Relaxed structures: CsAsH

In CsAsH, a fraction x of the Cs atoms was replaced by Rb. Every composition used one cell of 12 atoms with 4 of these sites, and the atoms and the lattice relaxed.

CsAsH (P-1), relaxed in HSE06 (our DFT code):
{"group": "P-1", "cell": {"a": 5.214, "b": 5.678, "c": 6.81, "alpha": 65.37, "beta": 89.32, "gamma": 90.0}, "sites": [["As", "2i", 0.1661, 0.573, 0.854], ["Cs", "2i", 0.2799, 0.8721, 0.2558], ["H", "2i", 0.0423, 0.3398, 0.3205]]}

CsAsH (P-1), relaxed in PBEsol (our DFT code) (doubtful: it relaxed to a cell whose proportions differ from the given one's by over 8%):
{"group": "P-1", "cell": {"a": 4.942, "b": 5.633, "c": 6.544, "alpha": 115.48, "beta": 92.8, "gamma": 90.0}, "sites": [["As", "2i", 0.1685, 0.426, 0.8519], ["Cs", "2i", 0.2944, 0.1312, 0.2624], ["H", "2i", 0.0638, 0.6687, 0.3375]]}

CsAsH (started in P-1), relaxed in r2SCAN (our DFT code):
{"group": "C2/m", "cell": {"a": 12.147, "b": 5.697, "c": 5.139, "beta": 91.17}, "sites": [["As", "4i", 0.0746, 0.5, 0.8375], ["Cs", "4i", 0.1303, 0, 0.2914], ["H", "4i", 0.1635, 0.5, 0.0555]]}

CsAsH (P-1), relaxed in r2SCAN+D4 (our DFT code):
{"group": "P-1", "cell": {"a": 5.052, "b": 5.688, "c": 6.646, "alpha": 115.32, "beta": 92.25, "gamma": 90.0}, "sites": [["As", "2i", 0.1614, 0.4249, 0.8498], ["Cs", "2i", 0.2981, 0.1317, 0.2635], ["H", "2i", 0.0641, 0.6656, 0.3313]]}

CsAsH (P-1), relaxed in LDA (CP2K):
{"group": "P-1", "cell": {"a": 4.816, "b": 5.536, "c": 6.386, "alpha": 64.32, "beta": 86.11, "gamma": 90.0}, "sites": [["As", "2i", 0.1685, 0.424, 0.1521], ["Cs", "2i", 0.3033, 0.131, 0.7378], ["H", "2i", 0.0734, 0.6729, 0.6541]]}

Cs3RbAs4H4 (P1), relaxed in r2SCAN (our DFT code):
12
Lattice="6.0541 -2.8134 -0.0211 -0.0236 5.6273 5.0832 -0.028 -5.6362 5.093" pbc="T T T"
Rb 1.5 -0.006 1.378
Cs 4.467 -2.819 3.598
As 0.922 2.846 4.241
As 0.879 -2.86 4.279
H 4.02 -5.661 4.834
H 4.082 0.029 4.803
H 1.936 -2.864 5.401
H 1.986 2.852 5.355
As 5.091 -5.654 5.941
As 5.151 0.021 5.909
Cs 1.561 0.002 6.554
Cs 4.419 -2.821 8.636

Cs3RbAs4H4 (P1), relaxed in r2SCAN+D4 (our DFT code):
12
Lattice="5.9881 -2.8087 -0.0862 -0.0775 5.6178 5.001 -0.0816 -5.6259 5.0097" pbc="T T T"
Rb 1.485 -0.007 1.378
Cs 4.363 -2.813 3.462
As 0.831 -2.854 4.206
As 0.872 2.84 4.164
H 3.963 0.029 4.64
H 3.901 -5.65 4.666
H 1.881 -2.858 5.336
H 1.932 2.846 5.283
As 4.964 -5.644 5.782
As 5.027 0.022 5.752
Cs 1.491 0.004 6.461
Cs 4.264 -2.815 8.416

CsRbAs2H2 (Cm), relaxed in HSE06 (our DFT code):
{"group": "Cm", "cell": {"a": 12.302, "b": 5.558, "c": 5.072, "beta": 91.52}, "sites": [["As", "2a", 0.0721, 0.5, 0.1759], ["As", "2a", 0.4234, 0, 0.8327], ["Cs", "2a", 0.1296, 0, 0.7115], ["H", "2a", 0.1603, 0.5, 0.9656], ["H", "2a", 0.338, 0, 0.0503], ["Rb", "2a", 0.3766, 0.5, 0.264]]}

CsRbAs2H2 (started in Cm), relaxed in PBEsol (our DFT code) (doubtful: it relaxed to a cell whose proportions differ from the given one's by over 8%):
12
Lattice="5.9084 -2.7555 -0.0737 -0.0675 5.5125 4.8384 -0.0694 -5.514 4.84" pbc="T T T"
Rb 1.482 0 1.325
Cs 4.298 -2.756 3.342
As 0.856 -2.758 4.001
As 0.857 2.756 4
H 3.864 -5.512 4.53
H 3.865 0.001 4.529
H 1.922 -2.758 5.142
H 1.923 2.755 5.141
As 4.961 -5.513 5.636
As 4.962 0.001 5.636
Rb 1.413 -0.001 6.164
Cs 4.229 -2.757 8.181

CsRbAs2H2 (started in Cm), relaxed in r2SCAN (our DFT code):
12
Lattice="6.0348 -2.7839 0.0153 0.0052 5.5671 5.021 0.0058 -5.5676 5.0215" pbc="T T T"
Rb 1.523 0 1.374
Cs 4.463 -2.784 3.539
As 0.945 -2.784 4.204
As 0.945 2.783 4.203
H 4.067 -5.568 4.801
H 4.066 -0.001 4.801
H 1.994 -2.784 5.333
H 1.994 2.784 5.333
As 5.141 -5.568 5.902
As 5.141 -0.001 5.902
Rb 1.528 0 6.395
Cs 4.468 -2.785 8.56

CsRbAs2H2 (started in Cm), relaxed in r2SCAN+D4 (our DFT code):
12
Lattice="5.9739 -2.7775 -0.0375 -0.0382 5.5536 4.9478 -0.0374 -5.5547 4.949" pbc="T T T"
Rb 1.511 0 1.372
Cs 4.374 -2.778 3.424
As 0.905 -2.778 4.138
As 0.905 2.777 4.137
H 3.963 -5.555 4.658
H 3.962 -0.001 4.657
H 1.95 -2.778 5.273
H 1.949 2.777 5.272
As 5.031 -5.555 5.766
As 5.031 -0.001 5.766
Rb 1.473 0 6.321
Cs 4.336 -2.779 8.372

CsRbAs2H2 (started in Cm), relaxed in LDA (CP2K):
12
Lattice="5.716 -2.7128 -0.1395 -0.1221 5.4239 4.7249 -0.1207 -5.4246 4.7256" pbc="T T T"
Rb 1.427 0 1.308
Cs 4.135 -2.713 3.169
As 0.807 -2.713 3.903
As 0.806 2.712 3.903
H 3.617 -5.426 4.334
H 3.616 -0.001 4.333
H 1.852 -2.712 5.054
H 1.851 2.712 5.054
As 4.704 -5.425 5.441
As 4.704 -0.001 5.441
Rb 1.306 0 6.033
Cs 4.014 -2.714 7.894

CsRb3As4H4 (P1), relaxed in PBEsol (our DFT code) (doubtful: it relaxed to a cell whose proportions differ from the given one's by over 8%):
12
Lattice="5.8903 -2.7199 -0.03 -0.0296 5.4451 4.7653 -0.0402 -5.4578 4.7791" pbc="T T T"
Rb 1.496 -0.006 1.355
Cs 4.287 -2.732 3.352
As 0.914 2.724 3.898
As 0.85 -2.744 3.954
H 3.842 -5.494 4.5
H 3.91 0.05 4.461
H 1.992 2.74 5.028
H 1.906 -2.759 5.101
As 4.927 -5.483 5.62
As 4.997 0.037 5.58
Rb 1.47 -0.002 6.091
Rb 4.331 -2.727 8.146

CsRb3As4H4 (P1), relaxed in r2SCAN (our DFT code):
12
Lattice="6.0061 -2.744 0.0597 0.0411 5.4889 4.9335 0.0346 -5.502 4.9479" pbc="T T T"
Rb 1.532 -0.003 1.411
Cs 4.437 -2.757 3.536
As 0.929 -2.768 4.137
As 1.012 2.749 4.083
H 4.107 0.051 4.714
H 4.028 -5.546 4.76
H 2.068 2.772 5.207
H 1.972 -2.789 5.269
As 5.172 0.032 5.826
As 5.093 -5.528 5.872
Rb 1.577 -0.005 6.312
Rb 4.565 -2.751 8.519

CsRb3As4H4 (P1), relaxed in r2SCAN+D4 (our DFT code):
12
Lattice="5.9487 -2.7363 0.0138 0.004 5.473 4.872 -0.0017 -5.4852 4.8853" pbc="T T T"
Rb 1.518 -0.004 1.408
Cs 4.358 -2.75 3.437
As 0.979 2.742 4.029
As 0.895 -2.76 4.081
H 3.935 -5.529 4.64
H 4.013 0.05 4.59
H 1.935 -2.779 5.217
H 2.029 2.763 5.16
As 5.071 0.031 5.709
As 4.996 -5.51 5.757
Rb 1.529 -0.004 6.247
Rb 4.449 -2.741 8.353

RbAsH (P-1), relaxed in HSE06 (our DFT code):
{"group": "P-1", "cell": {"a": 4.882, "b": 5.432, "c": 6.657, "alpha": 65.95, "beta": 87.56, "gamma": 89.99}, "sites": [["As", "2i", 0.1786, 0.5766, 0.8466], ["H", "2i", 0.0444, 0.3377, 0.3253], ["Rb", "2i", 0.2765, 0.8737, 0.253]]}

RbAsH (P-1), relaxed in PBEsol (our DFT code) (doubtful: it relaxed to a cell whose proportions differ from the given one's by over 8%):
{"group": "P-1", "cell": {"a": 4.697, "b": 5.387, "c": 6.46, "alpha": 65.39, "beta": 89.84, "gamma": 89.99}, "sites": [["As", "2i", 0.1811, 0.5774, 0.8449], ["H", "2i", 0.0604, 0.3319, 0.337], ["Rb", "2i", 0.2847, 0.8712, 0.2578]]}

RbAsH (started in P-1), relaxed in r2SCAN (our DFT code):
{"group": "C2/m", "cell": {"a": 11.949, "b": 5.422, "c": 4.852, "beta": 91.87}, "sites": [["As", "4i", 0.0786, 0.5, 0.1758], ["H", "4i", 0.1652, 0.5, 0.9472], ["Rb", "4i", 0.1275, 0, 0.7171]]}

RbAsH (started in P-1), relaxed in r2SCAN+D4 (our DFT code):
{"group": "C2/m", "cell": {"a": 11.838, "b": 5.404, "c": 4.798, "beta": 91.14}, "sites": [["As", "4i", 0.0791, 0.5, 0.175], ["H", "4i", 0.1667, 0.5, 0.9416], ["Rb", "4i", 0.1283, 0, 0.7128]]}
